Relaxed structures: Mg4Pd3In

A uniaxial stress strained Mg4Pd3In along [001]. Positive strain is tensile. The atoms and the rest of the lattice relaxed, so that the only stress is the imposed one.

Mg4Pd3In (P4/mmm), relaxed in PBEsol (VASP):
{"group": "P4/mmm", "cell": {"a": 4.446, "c": 6.836}, "sites": [["In", "1d", 0.5, 0.5, 0.5], ["Mg", "4i", 0, 0.5, 0.2287], ["Pd", "1a", 0, 0, 0], ["Pd", "1b", 0, 0, 0.5], ["Pd", "1c", 0.5, 0.5, 0]]}

Mg4Pd3In (P4/mmm), -2.4% uniaxial strain along [001], relaxed in r2SCAN (VASP):
{"group": "P4/mmm", "cell": {"a": 4.526, "c": 6.636}, "sites": [["In", "1d", 0.5, 0.5, 0.5], ["Mg", "4i", 0, 0.5, 0.2296], ["Pd", "1a", 0, 0, 0], ["Pd", "1b", 0, 0, 0.5], ["Pd", "1c", 0.5, 0.5, 0]]}

Mg4Pd3In (P4/mmm), -2.4% uniaxial strain along [001], relaxed in PBEsol (VASP):
{"group": "P4/mmm", "cell": {"a": 4.491, "c": 6.67}, "sites": [["In", "1d", 0.5, 0.5, 0.5], ["Mg", "4i", 0, 0.5, 0.2296], ["Pd", "1a", 0, 0, 0], ["Pd", "1b", 0, 0, 0.5], ["Pd", "1c", 0.5, 0.5, 0]]}

Mg4Pd3In (P4/mmm), -1.2% uniaxial strain along [001], relaxed in r2SCAN (VASP):
{"group": "P4/mmm", "cell": {"a": 4.501, "c": 6.717}, "sites": [["In", "1d", 0.5, 0.5, 0.5], ["Mg", "4i", 0, 0.5, 0.2291], ["Pd", "1a", 0, 0, 0], ["Pd", "1b", 0, 0, 0.5], ["Pd", "1c", 0.5, 0.5, 0]]}

Mg4Pd3In (P4/mmm), -1.2% uniaxial strain along [001], relaxed in PBEsol (VASP):
{"group": "P4/mmm", "cell": {"a": 4.469, "c": 6.752}, "sites": [["In", "1d", 0.5, 0.5, 0.5], ["Mg", "4i", 0, 0.5, 0.2291], ["Pd", "1a", 0, 0, 0], ["Pd", "1b", 0, 0, 0.5], ["Pd", "1c", 0.5, 0.5, 0]]}

Mg4Pd3In (P4/mmm), +1.2% uniaxial strain along [001], relaxed in r2SCAN (VASP):
{"group": "P4/mmm", "cell": {"a": 4.458, "c": 6.88}, "sites": [["In", "1d", 0.5, 0.5, 0.5], ["Mg", "4i", 0, 0.5, 0.2282], ["Pd", "1a", 0, 0, 0], ["Pd", "1b", 0, 0, 0.5], ["Pd", "1c", 0.5, 0.5, 0]]}

Mg4Pd3In (P4/mmm), +1.2% uniaxial strain along [001], relaxed in PBEsol (VASP):
{"group": "P4/mmm", "cell": {"a": 4.422, "c": 6.916}, "sites": [["In", "1d", 0.5, 0.5, 0.5], ["Mg", "4i", 0, 0.5, 0.2284], ["Pd", "1a", 0, 0, 0], ["Pd", "1b", 0, 0, 0.5], ["Pd", "1c", 0.5, 0.5, 0]]}

Mg4Pd3In (P4/mmm), +2.4% uniaxial strain along [001], relaxed in r2SCAN (VASP):
{"group": "P4/mmm", "cell": {"a": 4.434, "c": 6.962}, "sites": [["In", "1d", 0.5, 0.5, 0.5], ["Mg", "4i", 0, 0.5, 0.2279], ["Pd", "1a", 0, 0, 0], ["Pd", "1b", 0, 0, 0.5], ["Pd", "1c", 0.5, 0.5, 0]]}

Mg4Pd3In (P4/mmm), +2.4% uniaxial strain along [001], relaxed in PBEsol (VASP):
{"group": "P4/mmm", "cell": {"a": 4.4, "c": 6.998}, "sites": [["In", "1d", 0.5, 0.5, 0.5], ["Mg", "4i", 0, 0.5, 0.2282], ["Pd", "1a", 0, 0, 0], ["Pd", "1b", 0, 0, 0.5], ["Pd", "1c", 0.5, 0.5, 0]]}

Mg4Pd3In (P4/mmm), +2.4% uniaxial strain along [001], other dimensions held, relaxed in r2SCAN (VASP):
{"group": "P4/mmm", "cell": {"a": 4.48, "c": 6.962}, "sites": [["In", "1d", 0.5, 0.5, 0.5], ["Mg", "4i", 0, 0.5, 0.2272], ["Pd", "1a", 0, 0, 0], ["Pd", "1b", 0, 0, 0.5], ["Pd", "1c", 0.5, 0.5, 0]]}

Mg4Pd3In (P4/mmm), +2.4% uniaxial strain along [001], other dimensions held, relaxed in PBEsol (VASP):
{"group": "P4/mmm", "cell": {"a": 4.446, "c": 6.998}, "sites": [["In", "1d", 0.5, 0.5, 0.5], ["Mg", "4i", 0, 0.5, 0.2274], ["Pd", "1a", 0, 0, 0], ["Pd", "1b", 0, 0, 0.5], ["Pd", "1c", 0.5, 0.5, 0]]}
